ZnCdGeSiO6 (Pc)

ZnCdGeSiO6 was built from Zn2SnSiO6 (P21/c; itself made from MgSiO3 by substitution) by replacing Sn by Ge, then replacing 50% of the Zn by Cd in an ordered pattern.

r2SCAN: meta-GGA DFT (VASP), gave the structure
HSE06: hybrid DFT (VASP), at the r2SCAN geometry
PBEsol: plane-wave DFT (GPAW), relaxed for itself

Computing times, on virtual CPUs of a shared Intel Xeon server
Method | k-points | One run
r2SCAN (VASP) | 5×4×3 | not given
r2SCAN (GPAW) | 5×4×3 | 8.3 min on 8 CPUs
PBEsol (GPAW) | 5×4×3 | 3.5 min on 8 CPUs
mBJ (VASP) | 5×4×3 | not given
HSE06 (VASP) | 3×2×2 | not given
One run is the wall time to compute the 20-atom cell from scratch, at fixed geometry with those k-points, plus any analysis of its bands, orbitals and charges, which differs between methods.

{"space_group": "Pc (No. 7)", "abc_angstrom": [5.032, 5.117, 8.806], "angles": [90, 124.71, 90], "sites": [["O", "2a", 0.8432, 0.026, 0.5487], ["O", "2a", 0.2339, 0.0392, 0.9538], ["O", "2a", 0.1334, 0.4584, 0.4471], ["O", "2a", 0.755, 0.4443, 0.0522], ["O", "2a", 0.6771, 0.21, 0.7572], ["O", "2a", 0.3527, 0.2714, 0.2426], ["Si", "2a", 0.9996, 0.2456, 0.9988], ["Cd", "2a", 0.2428, 0.7151, 0.2497], ["Zn", "2a", 0.7615, 0.2131, 0.2498], ["Ge", "2a", 0.5009, 0.2484, 0.5001]]}

Property | r2SCAN | HSE06 | PBEsol
Band gap (eV) | 2.94 | 4.07 | 2.14
Formation energy (eV/atom) | −1.906 | n/a | −1.752
Volume per atom (Å³) | 9.32 | n/a | 9.35
Harmonic-mean electron mass (m_e) | 0.269 | n/a | 0.246

In r2SCAN the gap is direct; the valence edge is mainly O p.

At 0 K, the machine-learned potential MACE-MPA-0 finds no imaginary vibration in a supercell of 80 atoms. Its r2SCAN energy of mixing from Zn2GeSiO6 and Cd2GeSiO6 in the P21/c structure is +23 meV/atom.